Relaxed structures: MnFeNi

In MnFeNi, every Fe atom was replaced by Co or Pt. Each began in the structure of MnFeNi, and the atoms and the lattice relaxed within its symmetry.

MnFeNi (P3m1), relaxed in PBE (CP2K):
{"group": "P3m1", "cell": {"a": 2.467, "c": 6.075}, "sites": [["Fe", "1c", "2/3", "1/3", 0.3433], ["Mn", "1b", "1/3", "2/3", 0.6566], ["Ni", "1a", 0, 0, 0.0001]]}

MnCoNi (P3m1), relaxed in PBEsol (VASP) (doubtful):
{"group": "P3m1", "cell": {"a": 2.426, "c": 5.975}, "sites": [["Co", "1c", "2/3", "1/3", 0.3415], ["Mn", "1b", "1/3", "2/3", 0.6599], ["Ni", "1a", 0, 0, 0.9986]]}

MnPtNi (P3m1), held on the lattice of MnFeNi, relaxed in PBEsol (VASP):
{"group": "P3m1", "cell": {"a": 2.428, "c": 5.978}, "sites": [["Mn", "1b", "1/3", "2/3", 0.6816], ["Ni", "1a", 0, 0, 0.9838], ["Pt", "1c", "2/3", "1/3", 0.3347]]}
